Relaxed structures: Bi2TeSe

A uniaxial stress strained Bi2TeSe along [11-20]. Positive strain is tensile. The atoms and the rest of the lattice relaxed, so that the only stress is the imposed one.

Bi2TeSe (P3m1), +0.5% uniaxial strain along [11-20], relaxed in PBE+D3(BJ) (Quantum ESPRESSO):
{"group": "Cm", "cell": {"a": 7.476, "b": 4.342, "c": 23.069, "beta": 90.17}, "sites": [["Bi", "2a", 0.0001, 0, 0.8741], ["Bi", "2a", 0.0001, 0, 0.1184], ["Bi", "2a", 0.1665, 0.5, 0.7171], ["Bi", "2a", 0.1668, 0.5, 0.4573], ["Bi", "2a", 0.3333, 0, 0.2949], ["Bi", "2a", 0.3334, 0, 0.532], ["Se", "2a", 0.3333, 0, 0.7945], ["Se", "2a", 0.3333, 0, 0.0548], ["Se", "2a", 0.5, 0.5, 0.3596], ["Te", "2a", 0.1667, 0.5, 0.2072], ["Te", "2a", 0.1667, 0.5, 0.9498], ["Te", "2a", 0.4999, 0.5, 0.6402]]}

Bi2TeSe (P3m1), +1% uniaxial strain along [11-20], relaxed in PBE+D3(BJ) (Quantum ESPRESSO):
{"group": "Cm", "cell": {"a": 7.464, "b": 4.364, "c": 23.026, "beta": 90.37}, "sites": [["Bi", "2a", 0.0002, 0, 0.8742], ["Bi", "2a", 0.0002, 0, 0.1184], ["Bi", "2a", 0.1663, 0.5, 0.7171], ["Bi", "2a", 0.1668, 0.5, 0.4573], ["Bi", "2a", 0.3333, 0, 0.2949], ["Bi", "2a", 0.3334, 0, 0.5319], ["Se", "2a", 0.3333, 0, 0.7946], ["Se", "2a", 0.3334, 0, 0.0549], ["Se", "2a", 0.4999, 0.5, 0.3596], ["Te", "2a", 0.1667, 0.5, 0.2072], ["Te", "2a", 0.1668, 0.5, 0.9498], ["Te", "2a", 0.4998, 0.5, 0.6402]]}

Bi2TeSe (P3m1), +1.5% uniaxial strain along [11-20], relaxed in PBE+D3(BJ) (Quantum ESPRESSO):
{"group": "Cm", "cell": {"a": 7.453, "b": 4.385, "c": 22.982, "beta": 90.56}, "sites": [["Bi", "2a", 0.0003, 0, 0.1184], ["Bi", "2a", 0.0003, 0, 0.8742], ["Bi", "2a", 0.1662, 0.5, 0.7171], ["Bi", "2a", 0.1669, 0.5, 0.4573], ["Bi", "2a", 0.3332, 0, 0.295], ["Bi", "2a", 0.3334, 0, 0.5319], ["Se", "2a", 0.3333, 0, 0.7945], ["Se", "2a", 0.3334, 0, 0.0549], ["Se", "2a", 0.4998, 0.5, 0.3596], ["Te", "2a", 0.1666, 0.5, 0.2072], ["Te", "2a", 0.1669, 0.5, 0.9498], ["Te", "2a", 0.4997, 0.5, 0.6402]]}

Bi2TeSe (P3m1), +1.5% uniaxial strain along [11-20], other dimensions held, relaxed in PBE+D3(BJ) (Quantum ESPRESSO):
{"group": "Cm", "cell": {"a": 7.483, "b": 4.385, "c": 23.119, "beta": 90.0}, "sites": [["Bi", "2a", 0.0015, 0, 0.1188], ["Bi", "2a", 0.1667, 0.5, 0.7171], ["Bi", "2a", 0.1673, 0.5, 0.4576], ["Bi", "2a", 0.3324, 0, 0.5317], ["Bi", "2a", 0.3327, 0, 0.2948], ["Bi", "2a", 0.4992, 0.5, 0.8738], ["Se", "2a", 0.3331, 0, 0.7944], ["Se", "2a", 0.3357, 0, 0.0557], ["Se", "2a", 0.4982, 0.5, 0.359], ["Te", "2a", 0.0016, 0, 0.6407], ["Te", "2a", 0.1646, 0.5, 0.949], ["Te", "2a", 0.1671, 0.5, 0.2074]]}
